Computed properties of Cd8Zn4Se5S3Te4 (P1)

Cd8Zn4Se5S3Te4 was built from Cd2ZnSe2Te (Cm; itself made from CdSe by substitution) by replacing 37.5% of the Se by S in an ordered pattern.

We optimised the atoms and lattice with plane-wave PBEsol in our DFT code. We then ran the hybrid HSE06@PBE (GPAW) on the result.

Computing times, on virtual CPUs of a shared Intel Xeon (Granite Rapids) server
Method | k-points | One run
PBEsol (our DFT code) | 3×3×2 | 3.3 min on 4 CPUs
r2SCAN (our DFT code) | 3×3×2 | 2.2 min on 2 CPUs
HSE06@PBE (GPAW) | 2×2×1 | not given
One run is the wall time to compute the 24-atom cell from scratch, at fixed geometry with those k-points, plus any analysis of its bands, orbitals and charges, which differs between methods.

Spin-orbit coupling is left out of the properties listed below, though the crystal holds Te. The formation energy's elemental references include the S8 molecule.

The crystal is triclinic, P1 (No. 1), with a = 8.099 Å, b = 8.502 Å, c = 10.992 Å, α = 112.7°, β = 97.8°, γ = 105.2°. Its sites are Zn (0.432, 0.315, 0.4196), (0.452, 0.828, 0.4238), (0.887, 0.671, 0.4011), (0.894, 0.169, 0.3900); Se (0.014, 0.324, 0.6371), (0.134, 0.678, 0.2866), (0.710, 0.344, 0.3346), (0.716, 0.844, 0.3291), (0.821, 0.168, 0.9305); S (0.010, 0.819, 0.6364), (0.132, 0.173, 0.2829), (0.818, 0.674, 0.9332); Cd (0.203, 0.661, 0.7031), (0.196, 0.143, 0.7048), (0.107, 0.341, 0.1378), (0.096, 0.845, 0.1316), (0.582, 0.179, 0.0676), (0.582, 0.677, 0.0605), (0.788, 0.828, 0.7795), (0.785, 0.348, 0.7858); Te (0.472, 0.653, 0.5722), (0.469, 0.156, 0.5773), (0.351, 0.832, 0.9855), (0.355, 0.331, 0.9859).

At 0 K, the machine-learned potential PET-MAD-S 1.6 finds no imaginary vibration at the zone centre.

Method | Band gap (eV) | Formation energy (eV/atom) | Volume per atom (Å³)
PBEsol | 0.62 | −0.522 | 27.05
HSE06@PBE | 1.51 | n/a | n/a

In PBEsol the gap is direct in this ordered cell; the valence edge is mainly Te p; the conduction edge is mainly Cd s and Zn s. The machine-learned potential PET-MAD-S 1.6 disagrees on the formation energy, giving −0.716 eV/atom. r2SCAN in our DFT code disagrees on the formation energy, giving −0.701 eV/atom.